Relaxed structures: Pb2Cd2SnTe5

Biaxial strain was applied to Pb2Cd2SnTe5 in the (0001) plane. Positive strain is tensile. The atoms and the rest of the lattice relaxed, so that the only stress is the imposed one.

Pb2Cd2SnTe5 (R3m), unstable to distortion according to a learned potential, relaxed in r2SCAN (VASP):
{"group": "R3m", "cell": {"a": 4.469, "c": 54.7}, "sites": [["Cd", "3a", 0, 0, 0.303], ["Cd", "3a", 0, 0, 0.6984], ["Pb", "3a", 0, 0, 0.4989], ["Pb", "3a", 0, 0, 0.9036], ["Sn", "3a", 0, 0, 0.096], ["Te", "3a", 0, 0, 0.0009], ["Te", "3a", 0, 0, 0.2011], ["Te", "3a", 0, 0, 0.3958], ["Te", "3a", 0, 0, 0.606], ["Te", "3a", 0, 0, 0.7962]]}

Pb2Cd2SnTe5 (R3m), -1.5% biaxial strain in the (0001) plane, relaxed in r2SCAN (VASP):
{"group": "R3m", "cell": {"a": 4.402, "c": 55.501}, "sites": [["Cd", "3a", 0, 0, 0.3017], ["Cd", "3a", 0, 0, 0.6969], ["Pb", "3a", 0, 0, 0.0964], ["Pb", "3a", 0, 0, 0.5011], ["Sn", "3a", 0, 0, 0.904], ["Te", "3a", 0, 0, 0.2038], ["Te", "3a", 0, 0, 0.3939], ["Te", "3a", 0, 0, 0.6043], ["Te", "3a", 0, 0, 0.7989], ["Te", "3a", 0, 0, 0.9991]]}

Pb2Cd2SnTe5 (R3m), -1.5% biaxial strain in the (0001) plane, relaxed in PBEsol (VASP):
{"group": "R3m", "cell": {"a": 4.342, "c": 54.774}, "sites": [["Cd", "3a", 0, 0, 0.3019], ["Cd", "3a", 0, 0, 0.6967], ["Pb", "3a", 0, 0, 0.0961], ["Pb", "3a", 0, 0, 0.501], ["Sn", "3a", 0, 0, 0.9042], ["Te", "3a", 0, 0, 0.2039], ["Te", "3a", 0, 0, 0.3937], ["Te", "3a", 0, 0, 0.6045], ["Te", "3a", 0, 0, 0.7988], ["Te", "3a", 0, 0, 0.9991]]}

Pb2Cd2SnTe5 (R3m), -0.75% biaxial strain in the (0001) plane, relaxed in r2SCAN (VASP):
{"group": "R3m", "cell": {"a": 4.435, "c": 55.1}, "sites": [["Cd", "3a", 0, 0, 0.3016], ["Cd", "3a", 0, 0, 0.6969], ["Pb", "3a", 0, 0, 0.0964], ["Pb", "3a", 0, 0, 0.5011], ["Sn", "3a", 0, 0, 0.904], ["Te", "3a", 0, 0, 0.2038], ["Te", "3a", 0, 0, 0.3939], ["Te", "3a", 0, 0, 0.6043], ["Te", "3a", 0, 0, 0.7989], ["Te", "3a", 0, 0, 0.9991]]}

Pb2Cd2SnTe5 (R3m), -0.75% biaxial strain in the (0001) plane, relaxed in PBEsol (VASP):
{"group": "R3m", "cell": {"a": 4.375, "c": 54.341}, "sites": [["Cd", "3a", 0, 0, 0.3019], ["Cd", "3a", 0, 0, 0.6967], ["Pb", "3a", 0, 0, 0.0962], ["Pb", "3a", 0, 0, 0.5011], ["Sn", "3a", 0, 0, 0.9042], ["Te", "3a", 0, 0, 0.2039], ["Te", "3a", 0, 0, 0.3937], ["Te", "3a", 0, 0, 0.6045], ["Te", "3a", 0, 0, 0.7988], ["Te", "3a", 0, 0, 0.9991]]}

Pb2Cd2SnTe5 (R3m), +0.75% biaxial strain in the (0001) plane, relaxed in r2SCAN (VASP):
{"group": "R3m", "cell": {"a": 4.502, "c": 54.301}, "sites": [["Cd", "3a", 0, 0, 0.3015], ["Cd", "3a", 0, 0, 0.697], ["Pb", "3a", 0, 0, 0.0964], ["Pb", "3a", 0, 0, 0.5011], ["Sn", "3a", 0, 0, 0.904], ["Te", "3a", 0, 0, 0.2037], ["Te", "3a", 0, 0, 0.394], ["Te", "3a", 0, 0, 0.6042], ["Te", "3a", 0, 0, 0.7989], ["Te", "3a", 0, 0, 0.9991]]}

Pb2Cd2SnTe5 (R3m), +0.75% biaxial strain in the (0001) plane, relaxed in PBEsol (VASP):
{"group": "R3m", "cell": {"a": 4.441, "c": 53.473}, "sites": [["Cd", "3a", 0, 0, 0.3031], ["Cd", "3a", 0, 0, 0.6983], ["Pb", "3a", 0, 0, 0.4989], ["Pb", "3a", 0, 0, 0.9038], ["Sn", "3a", 0, 0, 0.0958], ["Te", "3a", 0, 0, 0.001], ["Te", "3a", 0, 0, 0.2012], ["Te", "3a", 0, 0, 0.3955], ["Te", "3a", 0, 0, 0.6063], ["Te", "3a", 0, 0, 0.7961]]}

Pb2Cd2SnTe5 (R3m), +1.5% biaxial strain in the (0001) plane, relaxed in r2SCAN (VASP):
{"group": "R3m", "cell": {"a": 4.536, "c": 53.899}, "sites": [["Cd", "3a", 0, 0, 0.3015], ["Cd", "3a", 0, 0, 0.697], ["Pb", "3a", 0, 0, 0.0965], ["Pb", "3a", 0, 0, 0.5011], ["Sn", "3a", 0, 0, 0.904], ["Te", "3a", 0, 0, 0.2037], ["Te", "3a", 0, 0, 0.3941], ["Te", "3a", 0, 0, 0.6041], ["Te", "3a", 0, 0, 0.7989], ["Te", "3a", 0, 0, 0.9991]]}

Pb2Cd2SnTe5 (R3m), +1.5% biaxial strain in the (0001) plane, relaxed in PBEsol (VASP):
{"group": "R3m", "cell": {"a": 4.474, "c": 53.037}, "sites": [["Cd", "3a", 0, 0, 0.3031], ["Cd", "3a", 0, 0, 0.6984], ["Pb", "3a", 0, 0, 0.4989], ["Pb", "3a", 0, 0, 0.9038], ["Sn", "3a", 0, 0, 0.0958], ["Te", "3a", 0, 0, 0.001], ["Te", "3a", 0, 0, 0.2012], ["Te", "3a", 0, 0, 0.3955], ["Te", "3a", 0, 0, 0.6062], ["Te", "3a", 0, 0, 0.7961]]}

Pb2Cd2SnTe5 (R3m), +1.5% biaxial strain in the (0001) plane, other dimensions held, relaxed in r2SCAN (VASP):
{"group": "R3m", "cell": {"a": 4.536, "c": 54.703}, "sites": [["Cd", "3a", 0, 0, 0.3015], ["Cd", "3a", 0, 0, 0.697], ["Pb", "3a", 0, 0, 0.0965], ["Pb", "3a", 0, 0, 0.5011], ["Sn", "3a", 0, 0, 0.904], ["Te", "3a", 0, 0, 0.2037], ["Te", "3a", 0, 0, 0.394], ["Te", "3a", 0, 0, 0.6042], ["Te", "3a", 0, 0, 0.7989], ["Te", "3a", 0, 0, 0.9991]]}

Pb2Cd2SnTe5 (R3m), +1.5% biaxial strain in the (0001) plane, other dimensions held, relaxed in PBEsol (VASP):
{"group": "R3m", "cell": {"a": 4.474, "c": 53.908}, "sites": [["Cd", "3a", 0, 0, 0.3031], ["Cd", "3a", 0, 0, 0.6983], ["Pb", "3a", 0, 0, 0.4989], ["Pb", "3a", 0, 0, 0.9038], ["Sn", "3a", 0, 0, 0.0958], ["Te", "3a", 0, 0, 0.001], ["Te", "3a", 0, 0, 0.2012], ["Te", "3a", 0, 0, 0.3955], ["Te", "3a", 0, 0, 0.6063], ["Te", "3a", 0, 0, 0.7962]]}
